Relaxed structures: W2Mo3Se10

In a sheet of W2Mo3Se10, one Se atom in 20 (site 2 of 5) was replaced by P, S or Te. All runs used one cell of 30 atoms, in which the atoms and the in-plane lattice relaxed.

A sheet of W2Mo3Se10, relaxed in HSE06:
30
Lattice="1.6419 14.2219 0 -6.5684 0.0001 0 0 0 16.3816" pbc="T T F"
Se -3.284 1.899 6.537
Se 0 1.899 6.537
Se -4.926 4.745 6.541
Se -1.642 4.744 6.541
Se -3.284 7.581 6.537
Se 0 7.581 6.537
Se -4.926 10.43 6.536
Se -1.642 10.43 6.536
Se -3.284 13.271 6.536
Se 0 13.271 6.536
W -4.926 0.941 8.192
W -1.642 0.941 8.192
Mo -3.284 3.801 8.192
Mo 0 3.801 8.192
Mo -4.926 6.636 8.192
Mo -1.642 6.636 8.192
W -3.284 9.475 8.192
W 0 9.475 8.192
Mo -4.926 12.33 8.192
Mo -1.642 12.33 8.192
Se -3.284 1.899 9.846
Se 0 1.899 9.846
Se -4.926 4.745 9.842
Se -1.642 4.744 9.842
Se -3.284 7.581 9.846
Se 0 7.581 9.846
Se -4.926 10.43 9.847
Se -1.642 10.43 9.847
Se -3.284 13.271 9.847
Se 0 13.271 9.847

P substituting for Se (site 2 of 5) in a sheet of W2Mo3Se10, 1 in 20, spin-polarized, relaxed in HSE06:
30
Lattice="1.6434 14.2477 0 -6.5743 0.0001 0 0 0 16.3816" pbc="T T F"
Se -4.931 4.733 6.548
Se -1.643 4.734 6.548
Se -3.287 7.617 6.531
Se 0 7.597 6.519
Se -4.918 10.464 6.539
Se -1.656 10.464 6.539
Se -3.287 1.892 6.556
Se 0 1.895 6.557
Se -3.287 13.3 6.556
Se 0 13.294 6.556
W -4.93 0.94 8.213
W -1.644 0.938 8.212
Mo -3.287 3.797 8.203
Mo 0 3.801 8.205
Mo -4.922 6.644 8.185
Mo -1.652 6.645 8.185
W -3.287 9.502 8.2
W 0 9.51 8.187
Mo -4.928 12.354 8.207
Mo -1.647 12.354 8.207
P 0 7.595 9.58
Se -4.933 4.754 9.849
Se -1.641 4.754 9.849
Se -3.287 1.9 9.865
Se -0.001 1.9 9.864
Se -3.287 7.609 9.85
Se -4.93 10.447 9.857
Se -1.644 10.447 9.857
Se -3.287 13.294 9.866
Se 0 13.291 9.864

P substituting for Se (site 2 of 5) in a sheet of W2Mo3Se10, 1 in 20, spin-polarized, relaxed in PBEsol:
30
Lattice="1.6356 14.1638 0 -6.5415 -0.0001 0 0 0 16.3816" pbc="T T F"
Se -3.271 1.882 6.544
Se 0 1.884 6.544
Se -4.908 4.712 6.534
Se -1.634 4.711 6.534
Se -3.27 7.569 6.516
Se 0 7.554 6.488
Se -4.896 10.398 6.526
Se -1.643 10.397 6.527
Se -3.27 13.219 6.541
Se 0 13.218 6.541
W -4.906 0.935 8.212
W -1.636 0.935 8.211
Mo -3.272 3.778 8.202
Mo 0 3.78 8.204
Mo -4.915 6.619 8.183
Mo -1.627 6.618 8.184
W -3.271 9.444 8.196
W 0.002 9.429 8.185
Mo -4.904 12.28 8.205
Mo -1.636 12.28 8.205
P 0 7.551 9.656
Se -3.271 1.891 9.877
Se 0 1.891 9.876
Se -4.909 4.735 9.86
Se -1.633 4.734 9.86
Se -3.271 7.556 9.856
Se -4.91 10.377 9.865
Se -1.63 10.376 9.864
Se -3.27 13.212 9.879
Se 0.001 13.211 9.878

P substituting for Se (site 2 of 5) in a sheet of W2Mo3Se10, 1 in 20, spin-polarized, relaxed in r2SCAN:
30
Lattice="1.66 14.3943 0 -6.6407 0.0001 0 0 0 16.3816" pbc="T T F"
Se -4.982 4.785 6.545
Se -1.659 4.785 6.545
Se -3.321 7.701 6.532
Se 0 7.68 6.507
Se -4.969 10.566 6.541
Se -1.672 10.566 6.541
Se -3.32 1.907 6.556
Se 0 1.908 6.556
Se -3.321 13.439 6.552
Se 0 13.433 6.552
W -4.98 0.948 8.211
W -1.66 0.945 8.211
Mo -3.32 3.835 8.201
Mo 0 3.836 8.205
Mo -4.979 6.719 8.186
Mo -1.662 6.72 8.186
W -3.321 9.602 8.202
W 0 9.6 8.19
Mo -4.978 12.482 8.207
Mo -1.663 12.482 8.207
P 0 7.68 9.59
Se -3.32 1.914 9.863
Se -0.001 1.913 9.863
Se -4.983 4.804 9.851
Se -1.658 4.804 9.851
Se -3.321 7.692 9.851
Se -4.981 10.552 9.857
Se -1.66 10.552 9.857
Se -3.321 13.434 9.869
Se 0 13.431 9.867

S substituting for Se (site 2 of 5) in a sheet of W2Mo3Se10, 1 in 20, relaxed in HSE06:
30
Lattice="1.6387 14.1902 0 -6.5554 0.0001 0 0 0 16.3816" pbc="T T F"
Se -4.917 4.73 6.545
Se -1.639 4.73 6.545
Se -3.278 7.564 6.527
Se 0 7.563 6.488
Se -4.918 10.411 6.536
Se -1.638 10.411 6.536
Se -3.278 1.896 6.558
Se 0 1.89 6.555
Se -3.277 13.241 6.556
Se -0.001 13.243 6.554
W -4.917 0.939 8.215
W -1.639 0.941 8.214
Mo -3.278 3.804 8.206
Mo 0 3.797 8.201
Mo -4.935 6.634 8.178
Mo -1.621 6.634 8.178
W -3.278 9.45 8.187
W 0 9.427 8.18
Mo -4.919 12.296 8.208
Mo -1.637 12.296 8.208
S 0 7.567 9.672
Se -4.924 4.76 9.849
Se -1.631 4.76 9.849
Se -3.278 7.559 9.838
Se -4.925 10.382 9.85
Se -1.631 10.381 9.85
Se -3.278 1.906 9.868
Se 0 1.903 9.868
Se -3.278 13.232 9.867
Se 0 13.235 9.868

S substituting for Se (site 2 of 5) in a sheet of W2Mo3Se10, 1 in 20, relaxed in PBEsol:
30
Lattice="1.6317 14.1281 0 -6.5263 -0.0001 0 0 0 16.3816" pbc="T T F"
Se -3.264 1.886 6.546
Se 0 1.881 6.542
Se -4.894 4.709 6.532
Se -1.632 4.709 6.532
Se -3.263 7.531 6.515
Se 0 7.531 6.477
Se -4.896 10.366 6.524
Se -1.63 10.366 6.524
Se -3.263 13.184 6.543
Se 0 13.186 6.542
W -4.895 0.936 8.214
W -1.632 0.938 8.214
Mo -3.263 3.785 8.206
Mo 0 3.779 8.201
Mo -4.912 6.605 8.179
Mo -1.614 6.605 8.179
W -3.263 9.41 8.187
W 0 9.388 8.181
Mo -4.896 12.242 8.208
Mo -1.63 12.241 8.208
S 0 7.534 9.682
Se -3.263 1.896 9.88
Se 0 1.894 9.879
Se -4.902 4.738 9.862
Se -1.625 4.738 9.862
Se -3.263 7.526 9.851
Se -4.902 10.337 9.862
Se -1.624 10.337 9.862
Se -3.263 13.175 9.879
Se 0 13.178 9.88

S substituting for Se (site 2 of 5) in a sheet of W2Mo3Se10, 1 in 20, relaxed in r2SCAN:
30
Lattice="1.6554 14.3367 0 -6.6222 0.0001 0 0 0 16.3816" pbc="T T F"
Se -4.967 4.78 6.541
Se -1.656 4.78 6.541
Se -3.311 7.647 6.524
Se 0 7.646 6.482
Se -4.968 10.515 6.536
Se -1.654 10.515 6.536
Se -3.312 1.91 6.559
Se 0 1.905 6.556
Se -3.311 13.381 6.553
Se -0.001 13.383 6.552
W -4.967 0.947 8.215
W -1.656 0.948 8.215
Mo -3.311 3.842 8.206
Mo 0 3.835 8.202
Mo -4.986 6.706 8.177
Mo -1.636 6.706 8.177
W -3.311 9.547 8.187
W 0 9.523 8.18
Mo -4.969 12.424 8.208
Mo -1.654 12.423 8.208
S 0 7.65 9.673
Se -3.311 7.642 9.841
Se -4.975 10.485 9.849
Se -1.648 10.485 9.85
Se -3.311 1.92 9.868
Se 0 1.917 9.868
Se -4.974 4.81 9.853
Se -1.648 4.81 9.853
Se -3.311 13.372 9.871
Se 0 13.375 9.871

Te substituting for Se (site 2 of 5) in a sheet of W2Mo3Se10, 1 in 20, relaxed in HSE06:
30
Lattice="1.647 14.2659 0 -6.5884 0.0001 0 0 0 16.3816" pbc="T T F"
Se -3.294 1.903 6.507
Se -0.001 1.91 6.512
Se -4.943 4.764 6.537
Se -1.646 4.765 6.537
Se -4.939 10.456 6.539
Se -1.65 10.456 6.539
Se -3.295 13.311 6.51
Se 0 13.309 6.511
Se -3.294 7.607 6.554
Se 0 7.606 6.598
W -4.941 0.944 8.159
W -1.647 0.942 8.159
Mo -3.294 3.799 8.169
Mo 0 3.805 8.178
Mo -4.921 6.641 8.211
Mo -1.667 6.641 8.211
W -3.294 9.512 8.201
W 0 9.536 8.209
Mo -4.939 12.377 8.169
Mo -1.649 12.378 8.169
Se -3.294 1.891 9.814
Se 0 1.892 9.816
Se -4.932 4.721 9.832
Se -1.657 4.722 9.832
Se -4.931 10.5 9.845
Se -1.658 10.5 9.845
Se -3.294 13.325 9.818
Se 0 13.322 9.818
Se -3.294 7.612 9.86
Te 0 7.599 10.093

Te substituting for Se (site 2 of 5) in a sheet of W2Mo3Se10, 1 in 20, relaxed in PBEsol:
30
Lattice="1.6398 14.2012 0 -6.5583 -0.0001 0 0 0 16.3816" pbc="T T F"
Se -3.279 1.895 6.496
Se 0 1.901 6.5
Se -4.921 4.743 6.524
Se -1.637 4.743 6.524
Se -3.279 7.573 6.541
Se -4.916 10.408 6.527
Se -1.642 10.408 6.527
Se 0.001 13.249 6.499
Se -3.279 13.25 6.498
Se 0 7.573 6.583
W -4.919 0.941 8.159
W -1.639 0.939 8.16
Mo -3.279 3.781 8.169
Mo 0 3.786 8.179
Mo -4.9 6.611 8.209
Mo -1.658 6.611 8.209
W -3.279 9.47 8.202
W 0 9.492 8.208
Mo -4.917 12.319 8.169
Mo -1.641 12.32 8.169
Se -3.279 1.882 9.826
Se 0 1.882 9.829
Se -4.91 4.701 9.845
Se -1.649 4.701 9.845
Se -3.279 13.264 9.831
Se 0 13.261 9.831
Se -3.279 7.578 9.872
Se -4.909 10.451 9.857
Se -1.649 10.451 9.857
Te 0 7.565 10.107

Te substituting for Se (site 2 of 5) in a sheet of W2Mo3Se10, 1 in 20, relaxed in r2SCAN:
30
Lattice="1.6641 14.4155 0 -6.6566 0 0 0 0 16.3816" pbc="T T F"
Se -3.328 1.918 6.506
Se -0.001 1.924 6.511
Se -4.994 4.815 6.532
Se -1.662 4.815 6.532
Se -4.99 10.563 6.54
Se -1.666 10.563 6.54
Se -3.329 13.453 6.505
Se 0 13.452 6.507
Se -3.328 7.693 6.552
Se 0 7.691 6.6
W -4.993 0.952 8.157
W -1.664 0.95 8.158
Mo -3.328 3.837 8.168
Mo 0 3.842 8.177
Mo -4.972 6.712 8.212
Mo -1.685 6.712 8.212
W -3.328 9.613 8.202
W 0 9.638 8.211
Mo -4.991 12.508 8.168
Mo -1.666 12.508 8.168
Se -3.328 1.905 9.812
Se 0 1.906 9.814
Se -4.983 4.77 9.836
Se -1.674 4.77 9.836
Se -4.982 10.608 9.845
Se -1.675 10.608 9.845
Se -3.328 13.468 9.82
Se 0 13.465 9.82
Se -3.328 7.697 9.863
Te 0 7.683 10.101
